Relaxed structures: Ba8ZnGa2

Films of Ba8ZnGa2 with (110) faces were cut to different thicknesses. Each has the bulk's composition, and bare surfaces. Indices refer to the conventional cell of the ordered crystal (C2/m). The in-plane lattice was held at the bulk's, and all atoms relaxed.

The (110) surface of Ba8ZnGa2 (C2/m), 5.5 Å film, relaxed in PBEsol:
11
Lattice="7.859 -0.0001 0 -2.9326 10.1951 0 0 0 18.1116" pbc="T T F"
Ba 2.463 6.693 6.406
Ba 6.5 4.487 7.193
Ba -1.574 8.903 7.191
Zn 0 1.598 9.056
Ba 2.488 3.715 9.058
Ga 4.451 6.648 9.056
Ga 0.475 6.743 9.056
Ba 2.438 9.677 9.054
Ba 6.5 4.488 10.92
Ba -1.574 8.905 10.919
Ba 2.463 6.698 11.706

The (110) surface of Ba8ZnGa2 (C2/m), 5.5 Å film, relaxed in r2SCAN:
11
Lattice="8.0995 0.008 0 -3.0119 10.4949 0 0 0 18.1116" pbc="T T F"
Ba 2.546 6.896 6.379
Ba 6.709 4.642 7.168
Ba -1.618 9.152 7.167
Zn 0.002 1.646 9.056
Ba 2.548 3.812 9.057
Ga 4.595 6.829 9.056
Ga 0.496 6.966 9.056
Ba 2.543 9.983 9.055
Ba 6.709 4.643 10.944
Ba -1.618 9.153 10.944
Ba 2.545 6.898 11.732

The (110) surface of Ba8ZnGa2 (C2/m), 11.0 Å film, relaxed in PBEsol:
22
Lattice="7.859 -0.0001 0 -2.9326 10.1951 0 0 0 23.5926" pbc="T T F"
Ba -0.904 10.116 6.525
Ba 3.607 7.266 7.23
Ba -1.191 4.586 7.803
Ga 0.458 7.469 7.833
Ba 2.684 3.673 8.645
Zn 0.185 1.495 9.083
Ba 2.011 10.184 9.493
Ba -1.716 8.635 10.019
Ga 4.499 5.835 10.582
Ba 1.217 6.339 10.821
Ba 6.102 3.108 11.568
Ba 1.757 1.687 12.025
Ba 3.709 8.651 12.772
Ga 0.428 9.156 13.01
Ba -1.216 6.355 13.574
Ba 2.915 4.807 14.1
Zn -0.185 3.3 14.51
Ba 5.175 1.122 14.948
Ba 1.191 0.209 15.79
Ga 4.468 7.521 15.759
Ba 1.319 7.725 16.363
Ba 5.831 4.874 17.068

The (110) surface of Ba8ZnGa2 (C2/m), 16.4 Å film, relaxed in PBEsol:
33
Lattice="7.859 -0.0001 0 -2.9326 10.1951 0 0 0 29.0737" pbc="T T F"
Ba -0.987 10.103 6.495
Ba 3.478 7.249 7.004
Ga 0.398 7.456 7.793
Ba -1.272 4.588 7.867
Ba 2.63 3.71 8.63
Zn 0.184 1.446 9.084
Ba 1.944 10.128 9.406
Ba -1.863 8.524 9.988
Ga 4.477 5.715 10.697
Ba 1.206 6.378 10.802
Ba 6.194 2.99 11.56
Ba 1.901 1.683 11.943
Ga 0.429 9.049 12.868
Ba 3.681 8.827 12.958
Ba -1.311 6.266 13.608
Ba 2.903 4.964 13.926
Zn 0 3.197 14.537
Ba 4.956 1.43 15.148
Ba 1.311 0.128 15.465
Ba 1.245 7.762 16.116
Ga 4.497 7.54 16.206
Ba 5.958 4.711 17.13
Ba 1.664 3.404 17.514
Ba 6.652 0.016 18.272
Ga 3.382 0.678 18.377
Ba -1.07 8.065 19.085
Ba 2.982 6.461 19.668
Zn -0.184 4.948 19.989
Ba 5.229 2.684 20.444
Ba 1.272 1.806 21.207
Ga 4.529 9.132 21.281
Ba 1.449 9.339 22.069
Ba 5.913 6.485 22.579
